Relaxed structures: LaYAl2O6

In LaYAl2O6, every La atom was replaced by Ga, In or Bi. Each began in the structure of LaYAl2O6, and the atoms and the lattice relaxed within its symmetry.

YGaAl2O6 (R32), unstable to distortion according to a learned potential, relaxed in PBE (VASP):
{"group": "R32", "cell": {"a": 5.162, "c": 13.012}, "sites": [["Al", "6c", 0, 0, 0.2458], ["Ga", "3a", 0, 0, 0], ["O", "9d", 0, 0.6273, 0], ["O", "9e", 0, 0.4162, 0.5], ["Y", "3b", 0, 0, 0.5]]}

YGaAl2O6 (R32), unstable to distortion according to a learned potential, relaxed in LDA (CP2K):
{"group": "R32", "cell": {"a": 5.069, "c": 12.669}, "sites": [["Al", "6c", 0, 0, 0.2464], ["Ga", "3a", 0, 0, 0], ["O", "9d", 0, 0.6254, 0], ["O", "9e", 0, 0.4178, 0.5], ["Y", "3b", 0, 0, 0.5]]}

YInAl2O6 (R32), unstable to distortion according to a learned potential, relaxed in PBE (VASP):
{"group": "R32", "cell": {"a": 5.271, "c": 12.887}, "sites": [["Al", "6c", 0, 0, 0.2475], ["In", "3a", 0, 0, 0], ["O", "9d", 0, 0.5966, 0], ["O", "9e", 0, 0.4179, 0.5], ["Y", "3b", 0, 0, 0.5]]}

YInAl2O6 (R32), unstable to distortion according to a learned potential, relaxed in LDA (CP2K):
{"group": "R32", "cell": {"a": 5.176, "c": 12.568}, "sites": [["Al", "6c", 0, 0, 0.2477], ["In", "3a", 0, 0, 0], ["O", "9d", 0, 0.5949, 0], ["O", "9e", 0, 0.4194, 0.5], ["Y", "3b", 0, 0, 0.5]]}

YBiAl2O6 (R32), relaxed in LDA (CP2K):
{"group": "R32", "cell": {"a": 5.268, "c": 12.667}, "sites": [["Al", "6c", 0, 0, 0.2498], ["Bi", "3a", 0, 0, 0], ["O", "9d", 0, 0.5562, 0], ["O", "9e", 0, 0.4265, 0.5], ["Y", "3b", 0, 0, 0.5]]}

YInAl2O6 (R32), held on the lattice of LaYAl2O6, relaxed in PBE (VASP):
{"group": "R32", "cell": {"a": 5.362, "c": 13.0}, "sites": [["Al", "6c", 0, 0, 0.247], ["In", "3a", 0, 0, 0], ["O", "9d", 0, 0.5993, 0], ["O", "9e", 0, 0.4145, 0.5], ["Y", "3b", 0, 0, 0.5]]}

YInAl2O6 (R32), held on the lattice of LaYAl2O6, relaxed in LDA (CP2K):
{"group": "R32", "cell": {"a": 5.264, "c": 12.731}, "sites": [["Al", "6c", 0, 0, 0.2472], ["In", "3a", 0, 0, 0], ["O", "9d", 0, 0.5979, 0], ["O", "9e", 0, 0.416, 0.5], ["Y", "3b", 0, 0, 0.5]]}
